Relaxed structures from a DFT study of interstitial Li in MgF2 (P42/mnm)

They can include metastable forms and reference structures, such as a clean host or a free molecule. Learned potentials proposed many of the starting structures, and made any amorphous part.

A periodic cell (F52LiMg26, charge +1), relaxed in r2SCAN:
79
Lattice="9.2388 0 -3.0447 0 4.6194 -9.1341 4.6194 9.2388 0" pbc="T T T"
Mg 6.94 6.986 -10.656
F 10.177 8.37 -10.657
F 8.319 10.114 -10.659
Mg 11.563 11.502 -10.66
F 10.211 12.96 -10.699
F 8.292 5.529 -10.615
F 10.659 6.041 -9.154
F 12.514 12.441 -9.165
Li 2.326 4.628 -9.137
Mg 4.851 4.574 -9.138
Mg 9.276 4.632 -9.134
F 1.312 6.107 -9.134
F 6.035 6.077 -9.135
F 3.247 7.817 -9.136
F 7.875 7.85 -9.137
Mg 4.63 9.241 -9.135
Mg 9.265 9.245 -9.127
F 6.012 10.667 -9.136
F 10.634 10.675 -9.121
F 7.948 12.381 -9.137
F 3.602 5.418 -7.755
F 1.039 3.829 -7.749
F 5.6 3.731 -7.578
F 8.329 5.527 -7.628
Mg 2.323 7.007 -7.587
Mg 6.969 6.962 -7.61
F 10.195 8.347 -7.612
F 5.569 8.361 -7.617
F 3.711 10.115 -7.607
F 8.332 10.112 -7.602
F 12.962 10.125 -7.607
Mg 6.945 11.474 -7.593
Mg 11.6 11.536 -7.605
F 3.227 3.209 -6.116
F 7.866 3.21 -6.086
Mg 4.611 4.623 -6.097
Mg 9.232 4.636 -6.101
F 10.631 6.036 -6.101
F 5.978 6.056 -6.125
F 3.279 7.809 -6.082
F 7.87 7.83 -6.079
Mg 4.646 9.232 -6.082
Mg 9.267 9.232 -6.082
F 5.995 10.673 -6.085
F 10.631 10.659 -6.097
Mg 2.322 2.314 -4.569
Mg 6.899 2.331 -4.576
F 0.938 3.727 -4.574
F 5.535 3.741 -4.574
F 10.166 3.755 -4.58
F 3.692 5.515 -4.586
F 8.304 5.521 -4.57
Mg 2.332 6.938 -4.554
Mg 6.928 6.93 -4.582
Mg 11.532 6.906 -4.571
F 10.172 8.342 -4.555
F 5.568 8.354 -4.551
F 8.323 10.139 -4.561
F 12.9 10.138 -4.605
F 3.264 3.195 -3.052
F 7.868 3.191 -3.061
Mg 4.613 4.635 -3.055
Mg 9.235 4.623 -3.055
F 5.979 6.059 -3.054
Mg 9.033 0.056 -3.044
F 1.414 1.419 -3.023
F 5.991 1.421 -3.016
F 10.626 6.018 -3.043
F 3.282 7.812 -3.013
F 7.842 7.824 -3.026
F 12.463 7.793 -3.045
Mg 4.649 9.244 -3.039
Mg 9.226 9.234 -3.048
Mg 2.315 2.393 -1.546
F 5.55 3.752 -1.532
F 3.692 5.506 -1.518
Mg 6.935 6.859 -1.549
F 3.602 0.802 -1.386
F 5.657 8.449 -1.382

A periodic cell (F52LiMg26, charge +1), relaxed in r2SCAN:
79
Lattice="9.2388 0 -3.0447 0 4.6194 -9.1341 4.6194 9.2388 0" pbc="T T T"
Mg 6.935 6.97 -10.663
F 10.135 8.373 -10.666
Mg 11.547 11.5 -10.662
F 10.174 12.925 -10.699
F 8.314 5.532 -10.642
F 8.321 10.172 -10.646
Mg 4.809 4.597 -9.172
F 10.68 6.003 -9.208
F 12.465 12.457 -9.158
Mg 9.23 4.63 -9.123
F 1.385 6.009 -9.081
F 6.063 6.049 -9.133
F 3.22 7.842 -9.146
F 7.853 7.857 -9.142
Mg 4.624 9.238 -9.145
Mg 9.245 9.245 -9.132
F 6.024 10.638 -9.145
F 10.635 10.648 -9.124
F 7.856 12.471 -9.081
Li 2.308 4.619 -8.424
F 3.683 5.524 -7.684
F 5.557 12.956 -7.677
F 5.555 3.717 -7.605
F 8.345 5.543 -7.614
Mg 6.962 6.958 -7.606
Mg 2.329 7.096 -7.582
F 5.544 8.346 -7.614
F 10.163 8.307 -7.626
F 3.715 10.121 -7.606
F 8.346 10.107 -7.6
F 12.962 10.145 -7.607
Mg 6.916 11.383 -7.58
Mg 11.575 11.536 -7.609
F 3.183 3.24 -6.163
F 7.833 3.229 -6.094
Mg 4.635 4.616 -6.088
Mg 9.237 4.611 -6.088
F 6.002 6.037 -6.113
F 10.639 6.002 -6.099
F 3.242 7.846 -6.056
F 7.85 7.847 -6.078
Mg 4.633 9.229 -6.07
Mg 9.274 9.216 -6.082
F 6.008 10.629 -6.054
F 10.636 10.643 -6.1
Mg 2.321 2.323 -4.564
Mg 6.902 2.327 -4.579
F 0.915 3.714 -4.582
F 5.512 3.712 -4.57
F 10.14 3.696 -4.557
F 3.7 5.513 -4.59
F 8.317 5.533 -4.579
Mg 2.314 6.911 -4.558
Mg 6.928 6.931 -4.575
Mg 11.529 6.9 -4.575
F 5.539 8.326 -4.555
F 10.155 8.322 -4.556
F 8.343 10.167 -4.58
F 12.918 10.166 -4.608
F 7.84 3.218 -3.057
Mg 9.208 4.64 -3.057
Mg 9.225 9.245 -3.055
Mg 13.668 9.266 -3.077
F 1.419 1.394 -3.034
F 6.022 1.397 -3.032
F 3.231 3.214 -3.045
Mg 4.612 4.631 -3.049
F 6.003 6.035 -3.05
F 10.633 5.995 -3.05
F 3.237 7.821 -3.03
F 12.434 7.8 -3.046
F 7.825 7.851 -3.035
Mg 4.633 9.232 -3.047
Mg 2.316 2.326 -1.537
F 5.528 3.72 -1.53
F 3.707 5.523 -1.521
Mg 6.914 6.924 -1.541
F 3.694 0.866 -1.448
F 5.551 8.385 -1.44

A periodic cell (F128LiMg64, charge +1), relaxed in r2SCAN:
193
Lattice="-9.2388 -9.2388 0 9.2388 -9.2388 0 0 -9.2388 12.1788" pbc="T T T"
F 1.31 -16.997 -0.001
F -1.388 -15.278 0
Mg 4.62 -13.852 0
Mg -0.01 -13.846 0
F 1.394 -12.457 0
F -3.232 -12.437 0
F -5.93 -10.719 0.001
F -1.422 -10.628 -0.001
F 3.224 -10.644 0
Mg -4.41 -9.294 -0.001
Li -6.926 -9.236 -0.001
Mg 0 -9.235 0
Mg 4.619 -9.242 0
Mg 9.031 -9.184 0
F -3.203 -7.813 -0.001
F 1.394 -7.832 0
F 6.041 -7.849 0
F -6.02 -6.031 0
F -1.396 -6.009 0
F 3.225 -6.02 0
Mg -0.001 -4.624 0
Mg 4.629 -4.631 0
F -3.224 -3.229 0
F 1.4 -3.207 0
F -1.417 -1.424 0.001
F -8.216 -10.042 1.385
F -5.644 -8.435 1.383
Mg -2.328 -16.152 1.536
F -3.703 -14.761 1.521
F 0.907 -14.742 1.525
F -5.528 -12.973 1.525
F -0.916 -12.955 1.521
F 3.701 -12.962 1.524
Mg -2.29 -11.564 1.536
Mg 6.912 -11.57 1.53
Mg 2.307 -11.547 1.522
F 0.905 -10.15 1.517
F 5.54 -10.149 1.521
F -0.922 -8.328 1.521
F 3.713 -8.328 1.518
Mg -2.293 -6.907 1.53
Mg 2.312 -6.929 1.522
F -3.712 -5.527 1.52
F 0.917 -5.514 1.523
F -0.908 -3.711 1.521
F -0.938 -17.57 1.563
Mg 2.306 -16.083 1.551
Mg -6.926 -11.631 1.552
F -3.68 -10.146 1.563
F 1.414 -17.068 3.023
F -1.399 -15.256 3.047
F -3.221 -12.46 3.046
F 1.395 -12.457 3.042
F -6.033 -10.647 3.022
F 3.224 -10.64 3.038
F 7.884 -10.648 3.015
Mg 0 -9.241 3.043
Mg 4.619 -9.237 3.043
F -3.266 -7.827 3.015
F 1.394 -7.837 3.038
F 3.223 -6.02 3.042
Mg 0.019 -18.468 3.056
F -3.226 -17.069 3.051
F 3.246 -15.273 3.051
Mg -4.61 -13.87 3.057
Mg -0.01 -13.846 3.057
Mg 4.628 -13.849 3.053
F 6.024 -12.456 3.05
F -7.865 -12.442 3.052
F -1.393 -10.648 3.051
Mg -4.639 -9.248 3.056
F -1.404 -6.02 3.05
Mg -0.009 -4.627 3.053
F 0.925 -19.377 4.556
F -0.899 -17.567 4.563
F 3.695 -17.577 4.556
Mg -2.307 -16.171 4.576
Mg 2.309 -16.163 4.584
F -3.704 -14.769 4.573
F 0.912 -14.769 4.561
F 5.529 -14.768 4.566
F -5.531 -12.946 4.561
F -0.916 -12.947 4.574
F 3.707 -12.949 4.566
F 8.329 -12.946 4.567
Mg -6.928 -11.552 4.584
Mg -2.313 -11.546 4.576
Mg 2.309 -11.547 4.561
Mg 6.942 -11.54 4.565
F -3.719 -10.148 4.564
F 0.913 -10.145 4.565
F 5.541 -10.145 4.558
F -0.922 -8.332 4.557
F 3.706 -8.332 4.565
Mg -2.322 -6.936 4.565
Mg 2.31 -6.93 4.561
F 0.912 -5.527 4.566
F 1.397 -21.696 6.095
F -1.395 -19.871 6.085
Mg 0.001 -18.474 6.097
Mg 4.619 -18.48 6.097
F -3.225 -17.084 6.094
F 1.399 -17.076 6.092
F -6.017 -15.258 6.084
F -1.399 -15.265 6.097
F 3.222 -15.258 6.094
Mg -4.618 -13.855 6.09
Mg -0.003 -13.861 6.09
Mg 4.622 -13.854 6.089
F -3.221 -12.452 6.096
F 1.396 -12.457 6.084
F 6.018 -12.451 6.082
F -6.018 -10.639 6.092
F -1.396 -10.633 6.094
F 3.22 -10.639 6.086
Mg 0 -9.235 6.081
Mg 4.618 -9.242 6.081
F -3.225 -7.844 6.085
F 1.398 -7.838 6.086
F -1.399 -6.025 6.082
Mg -0.002 -4.622 6.089
F -0.916 -22.186 7.605
Mg -2.312 -20.783 7.603
Mg 2.309 -20.785 7.617
F -3.721 -19.388 7.615
F 0.913 -19.384 7.613
F -5.545 -17.578 7.623
F -0.922 -17.571 7.621
F 3.706 -17.571 7.613
Mg -6.93 -16.163 7.594
Mg -2.323 -16.176 7.614
Mg 2.311 -16.168 7.618
Mg 6.931 -16.17 7.603
F -8.328 -14.77 7.618
F -3.711 -14.769 7.612
F 0.912 -14.767 7.613
F 5.535 -14.768 7.606
F -5.533 -12.949 7.613
F -0.911 -12.948 7.612
F 3.707 -12.946 7.618
Mg 2.309 -11.552 7.594
Mg -2.298 -11.541 7.613
F -3.698 -10.145 7.621
F 0.924 -10.139 7.623
F -0.901 -8.328 7.615
Mg -0.01 -23.084 9.122
F -3.22 -21.699 9.132
F 1.395 -21.696 9.136
F -1.393 -19.885 9.128
F 3.224 -19.879 9.14
Mg -4.64 -18.486 9.123
Mg 0 -18.478 9.136
Mg 4.619 -18.476 9.136
F 1.395 -17.075 9.14
F 6.012 -17.069 9.128
F -5.994 -15.273 9.127
F -1.405 -15.26 9.128
F 3.224 -15.258 9.137
F 7.839 -15.256 9.132
Mg -0.01 -13.866 9.125
Mg 4.629 -13.869 9.122
Mg -4.611 -13.849 9.125
F -3.216 -12.456 9.128
F 1.373 -12.442 9.127
Mg 0.018 -9.229 9.123
F -7.826 -17.068 9.156
F -3.266 -17.067 9.164
F -1.355 -10.649 9.164
F 3.204 -10.648 9.157
Mg -2.291 -20.803 10.642
F -3.681 -19.385 10.615
F 8.299 -17.571 10.617
Mg 6.91 -16.152 10.643
Mg -6.933 -16.084 10.627
Mg -2.293 -16.146 10.648
Mg -2.327 -11.569 10.649
Mg 2.312 -11.632 10.628
F 0.907 -23.981 10.653
F -0.917 -22.193 10.657
F 3.701 -22.201 10.655
Mg 2.307 -20.786 10.657
F 0.905 -19.387 10.661
F 5.541 -19.388 10.658
F -0.922 -17.566 10.658
F 3.714 -17.566 10.661
Mg 2.312 -16.168 10.657
F -3.712 -14.765 10.658
F 0.917 -14.753 10.655
F 5.536 -14.761 10.658
F 3.712 -12.973 10.653
F -0.908 -12.95 10.658
F -5.644 -17.675 10.796
F 1.024 -10.042 10.794

A periodic cell (F52LiMg26, charge +1), relaxed in HSE06:
79
Lattice="9.2388 0 -3.0447 0 4.6194 -9.1341 4.6194 9.2388 0" pbc="T T T"
Mg 6.94 6.986 -10.656
F 10.177 8.37 -10.657
F 8.319 10.114 -10.659
Mg 11.563 11.502 -10.66
F 10.211 12.96 -10.699
F 8.292 5.529 -10.615
F 10.659 6.041 -9.154
F 12.514 12.441 -9.165
Li 2.326 4.628 -9.137
Mg 4.851 4.574 -9.138
Mg 9.276 4.632 -9.134
F 1.312 6.107 -9.134
F 6.035 6.077 -9.135
F 3.247 7.817 -9.136
F 7.875 7.85 -9.137
Mg 4.63 9.241 -9.135
Mg 9.265 9.245 -9.127
F 6.012 10.667 -9.136
F 10.634 10.675 -9.121
F 7.948 12.381 -9.137
F 3.602 5.418 -7.755
F 1.039 3.829 -7.749
F 5.6 3.731 -7.578
F 8.329 5.527 -7.628
Mg 2.323 7.007 -7.587
Mg 6.969 6.962 -7.61
F 10.195 8.347 -7.612
F 5.569 8.361 -7.617
F 3.711 10.115 -7.607
F 8.332 10.112 -7.602
F 12.962 10.125 -7.607
Mg 6.945 11.474 -7.593
Mg 11.6 11.536 -7.605
F 3.227 3.209 -6.116
F 7.866 3.21 -6.086
Mg 4.611 4.623 -6.097
Mg 9.232 4.636 -6.101
F 10.631 6.036 -6.101
F 5.978 6.056 -6.125
F 3.279 7.809 -6.082
F 7.87 7.83 -6.079
Mg 4.646 9.232 -6.082
Mg 9.267 9.232 -6.082
F 5.995 10.673 -6.085
F 10.631 10.659 -6.097
Mg 2.322 2.314 -4.569
Mg 6.899 2.331 -4.576
F 0.938 3.727 -4.574
F 5.535 3.741 -4.574
F 10.166 3.755 -4.58
F 3.692 5.515 -4.586
F 8.304 5.521 -4.57
Mg 2.332 6.938 -4.554
Mg 6.928 6.93 -4.582
Mg 11.532 6.906 -4.571
F 10.172 8.342 -4.555
F 5.568 8.354 -4.551
F 8.323 10.139 -4.561
F 12.9 10.138 -4.605
F 3.264 3.195 -3.052
F 7.868 3.191 -3.061
Mg 4.613 4.635 -3.055
Mg 9.235 4.623 -3.055
F 5.979 6.059 -3.054
Mg 9.033 0.056 -3.044
F 1.414 1.419 -3.023
F 5.991 1.421 -3.016
F 10.626 6.018 -3.043
F 3.282 7.812 -3.013
F 7.842 7.824 -3.026
F 12.463 7.793 -3.045
Mg 4.649 9.244 -3.039
Mg 9.226 9.234 -3.048
Mg 2.315 2.393 -1.546
F 5.55 3.752 -1.532
F 3.692 5.506 -1.518
Mg 6.935 6.859 -1.549
F 3.602 0.802 -1.386
F 5.657 8.449 -1.382

A periodic cell (F52LiMg26, net moment 1 μB), relaxed in HSE06:
79
Lattice="9.2388 0 -3.0447 0 4.6194 -9.1341 4.6194 9.2388 0" pbc="T T T"
Mg 6.94 6.986 -10.656
F 10.177 8.37 -10.657
F 8.319 10.114 -10.659
Mg 11.563 11.502 -10.66
F 10.211 12.96 -10.699
F 8.292 5.529 -10.615
F 10.659 6.041 -9.154
F 12.514 12.441 -9.165
Li 2.326 4.628 -9.137
Mg 4.851 4.574 -9.138
Mg 9.276 4.632 -9.134
F 1.312 6.107 -9.134
F 6.035 6.077 -9.135
F 3.247 7.817 -9.136
F 7.875 7.85 -9.137
Mg 4.63 9.241 -9.135
Mg 9.265 9.245 -9.127
F 6.012 10.667 -9.136
F 10.634 10.675 -9.121
F 7.948 12.381 -9.137
F 3.602 5.418 -7.755
F 1.039 3.829 -7.749
F 5.6 3.731 -7.578
F 8.329 5.527 -7.628
Mg 2.323 7.007 -7.587
Mg 6.969 6.962 -7.61
F 10.195 8.347 -7.612
F 5.569 8.361 -7.617
F 3.711 10.115 -7.607
F 8.332 10.112 -7.602
F 12.962 10.125 -7.607
Mg 6.945 11.474 -7.593
Mg 11.6 11.536 -7.605
F 3.227 3.209 -6.116
F 7.866 3.21 -6.086
Mg 4.611 4.623 -6.097
Mg 9.232 4.636 -6.101
F 10.631 6.036 -6.101
F 5.978 6.056 -6.125
F 3.279 7.809 -6.082
F 7.87 7.83 -6.079
Mg 4.646 9.232 -6.082
Mg 9.267 9.232 -6.082
F 5.995 10.673 -6.085
F 10.631 10.659 -6.097
Mg 2.322 2.314 -4.569
Mg 6.899 2.331 -4.576
F 0.938 3.727 -4.574
F 5.535 3.741 -4.574
F 10.166 3.755 -4.58
F 3.692 5.515 -4.586
F 8.304 5.521 -4.57
Mg 2.332 6.938 -4.554
Mg 6.928 6.93 -4.582
Mg 11.532 6.906 -4.571
F 10.172 8.342 -4.555
F 5.568 8.354 -4.551
F 8.323 10.139 -4.561
F 12.9 10.138 -4.605
F 3.264 3.195 -3.052
F 7.868 3.191 -3.061
Mg 4.613 4.635 -3.055
Mg 9.235 4.623 -3.055
F 5.979 6.059 -3.054
Mg 9.033 0.056 -3.044
F 1.414 1.419 -3.023
F 5.991 1.421 -3.016
F 10.626 6.018 -3.043
F 3.282 7.812 -3.013
F 7.842 7.824 -3.026
F 12.463 7.793 -3.045
Mg 4.649 9.244 -3.039
Mg 9.226 9.234 -3.048
Mg 2.315 2.393 -1.546
F 5.55 3.752 -1.532
F 3.692 5.506 -1.518
Mg 6.935 6.859 -1.549
F 3.602 0.802 -1.386
F 5.657 8.449 -1.382

A periodic cell (F52LiMg26, charge +1), relaxed in DD-RSH-CAM:
79
Lattice="9.2388 0 -3.0447 0 4.6194 -9.1341 4.6194 9.2388 0" pbc="T T T"
Mg 6.938 6.979 -10.654
F 10.167 8.377 -10.656
F 8.332 10.11 -10.66
Mg 11.563 11.508 -10.661
F 10.195 12.969 -10.685
F 8.304 5.518 -10.631
F 10.664 6.05 -9.156
F 12.497 12.445 -9.162
Li 2.325 4.627 -9.136
Mg 4.842 4.585 -9.136
Mg 9.271 4.64 -9.133
F 1.34 6.096 -9.135
F 6.047 6.068 -9.136
F 3.228 7.822 -9.136
F 7.863 7.843 -9.138
Mg 4.631 9.243 -9.136
Mg 9.263 9.243 -9.124
F 6.034 10.665 -9.135
F 10.644 10.679 -9.126
F 7.92 12.39 -9.136
F 1.033 3.83 -7.75
F 3.605 5.416 -7.755
F 5.586 3.739 -7.591
F 8.339 5.524 -7.624
Mg 2.315 7.016 -7.586
Mg 6.964 6.959 -7.61
F 10.186 8.348 -7.611
F 5.555 8.362 -7.617
F 3.718 10.117 -7.609
F 8.341 10.108 -7.601
F 12.97 10.128 -7.611
Mg 6.954 11.468 -7.589
Mg 11.595 11.536 -7.601
F 3.222 3.2 -6.113
F 7.858 3.208 -6.09
Mg 4.616 4.615 -6.095
Mg 9.234 4.636 -6.1
F 10.643 6.042 -6.1
F 5.989 6.055 -6.121
F 3.263 7.812 -6.087
F 7.857 7.825 -6.083
Mg 4.644 9.234 -6.083
Mg 9.266 9.231 -6.081
F 6.012 10.671 -6.088
F 10.64 10.66 -6.093
Mg 2.32 2.314 -4.568
Mg 6.906 2.331 -4.58
F 0.929 3.735 -4.58
F 5.529 3.739 -4.57
F 10.158 3.759 -4.58
F 3.705 5.509 -4.586
F 8.313 5.52 -4.57
Mg 2.333 6.936 -4.555
Mg 6.928 6.932 -4.582
Mg 11.536 6.908 -4.572
F 10.161 8.343 -4.557
F 5.556 8.358 -4.551
F 8.332 10.134 -4.556
F 12.915 10.128 -4.591
F 7.855 3.189 -3.056
Mg 4.617 4.634 -3.053
Mg 9.236 4.625 -3.058
F 5.998 6.056 -3.051
Mg 9.04 0.044 -3.045
F 1.42 1.428 -3.022
F 6.002 1.422 -3.02
F 3.249 3.197 -3.049
F 10.636 6.025 -3.043
F 3.273 7.812 -3.015
F 7.836 7.817 -3.025
F 12.452 7.801 -3.046
Mg 9.23 9.227 -3.05
Mg 4.645 9.252 -3.044
Mg 6.944 6.851 -1.551
Mg 2.307 2.401 -1.547
F 5.543 3.75 -1.528
F 3.705 5.505 -1.519
F 3.606 0.798 -1.385
F 5.654 8.451 -1.383

A periodic cell (F52LiMg26, net moment 1 μB), relaxed in DD-RSH-CAM:
79
Lattice="9.2388 0 -3.0447 0 4.6194 -9.1341 4.6194 9.2388 0" pbc="T T T"
Mg 6.936 6.978 -10.657
F 10.166 8.376 -10.656
F 8.333 10.11 -10.66
Mg 11.565 11.509 -10.659
F 10.195 12.963 -10.689
F 8.305 5.524 -10.626
F 10.662 6.053 -9.152
F 12.5 12.442 -9.157
Li 2.325 4.627 -9.136
Mg 4.849 4.584 -9.137
Mg 9.272 4.637 -9.135
F 1.339 6.097 -9.135
F 6.05 6.071 -9.134
F 3.224 7.826 -9.136
F 7.864 7.843 -9.137
Mg 4.631 9.243 -9.136
Mg 9.263 9.243 -9.124
F 6.037 10.661 -9.135
F 10.645 10.674 -9.124
F 7.921 12.389 -9.135
F 1.036 3.833 -7.753
F 3.604 5.414 -7.758
F 5.587 3.736 -7.585
F 8.343 5.527 -7.622
Mg 2.317 7.015 -7.585
Mg 6.962 6.958 -7.611
F 10.183 8.347 -7.609
F 5.558 8.364 -7.615
F 3.716 10.114 -7.609
F 8.342 10.107 -7.601
F 12.97 10.125 -7.608
Mg 6.951 11.469 -7.588
Mg 11.597 11.536 -7.602
F 3.225 3.197 -6.111
F 7.858 3.208 -6.088
Mg 4.612 4.619 -6.097
Mg 9.234 4.635 -6.1
F 10.64 6.044 -6.098
F 5.993 6.054 -6.118
F 3.261 7.814 -6.083
F 7.86 7.823 -6.084
Mg 4.643 9.235 -6.084
Mg 9.265 9.232 -6.081
F 6.014 10.667 -6.085
F 10.641 10.659 -6.094
Mg 2.32 2.314 -4.568
Mg 6.904 2.331 -4.579
F 0.93 3.736 -4.577
F 5.529 3.742 -4.574
F 10.158 3.761 -4.58
F 3.704 5.509 -4.583
F 8.316 5.521 -4.572
Mg 2.333 6.935 -4.555
Mg 6.928 6.933 -4.582
Mg 11.538 6.91 -4.571
F 10.158 8.341 -4.56
F 5.557 8.358 -4.554
F 8.331 10.132 -4.559
F 12.913 10.131 -4.597
F 3.247 3.202 -3.052
F 7.854 3.193 -3.058
Mg 4.618 4.634 -3.053
Mg 9.237 4.625 -3.057
F 6 6.054 -3.055
Mg 9.034 0.045 -3.044
F 1.417 1.431 -3.024
F 6 1.426 -3.025
F 10.635 6.024 -3.045
F 3.268 7.812 -3.019
F 7.839 7.814 -3.029
F 12.449 7.798 -3.047
Mg 4.648 9.248 -3.041
Mg 9.229 9.23 -3.047
Mg 6.943 6.852 -1.552
Mg 2.31 2.4 -1.548
F 5.545 3.753 -1.529
F 3.703 5.504 -1.521
F 3.604 0.795 -1.382
F 5.655 8.453 -1.38
